Relaxed structures: VCrPt6

In VCrPt6, one Pt atom in 24 (next to 8 Pt and 4 V) was replaced by Al, Ag or Au. All runs used one cell of 32 atoms, in which the atoms and the lattice relaxed.

Al substituting for Pt (next to 8 Pt and 4 V) in VCrPt6 (P4/mmm), 1 in 24, spin-polarized, relaxed in PBEsol:
{"group": "I4/mmm", "cell": {"a": 7.751, "c": 15.39}, "sites": [["Al", "2a", 0, 0, 0], ["Cr", "8f", 0.25, 0.25, 0.25], ["Pt", "2b", 0, 0, 0.5], ["Pt", "4c", 0, 0.5, 0], ["Pt", "4d", 0, 0.5, 0.25], ["Pt", "4e", 0, 0, 0.2481], ["Pt", "16n", 0, 0.2471, 0.1191], ["Pt", "16n", 0, 0.2508, 0.3757], ["V", "8h", 0.2432, 0.2432, 0.5]]}

Ag substituting for Pt (next to 8 Pt and 4 V) in VCrPt6 (P4/mmm), 1 in 24, spin-polarized, relaxed in PBEsol:
{"group": "I4/mmm", "cell": {"a": 7.743, "c": 15.477}, "sites": [["Ag", "2b", 0, 0, 0.5], ["Cr", "8f", 0.25, 0.25, 0.25], ["Pt", "2a", 0, 0, 0], ["Pt", "4c", 0, 0.5, 0], ["Pt", "4d", 0, 0.5, 0.25], ["Pt", "4e", 0, 0, 0.2504], ["Pt", "16n", 0, 0.2503, 0.3765], ["Pt", "16n", 0, 0.2504, 0.1234], ["V", "8h", 0.2461, 0.2461, 0]]}

Au substituting for Pt (next to 8 Pt and 4 V) in VCrPt6 (P4/mmm), 1 in 24, spin-polarized, relaxed in PBEsol:
{"group": "I4/mmm", "cell": {"a": 7.746, "c": 15.487}, "sites": [["Au", "2a", 0, 0, 0], ["Cr", "8f", 0.25, 0.25, 0.25], ["Pt", "2b", 0, 0, 0.5], ["Pt", "4c", 0, 0.5, 0], ["Pt", "4d", 0, 0.5, 0.25], ["Pt", "4e", 0, 0, 0.2501], ["Pt", "16n", 0, 0.2502, 0.3767], ["Pt", "16n", 0, 0.2509, 0.1241], ["V", "8h", 0.2466, 0.2466, 0.5]]}
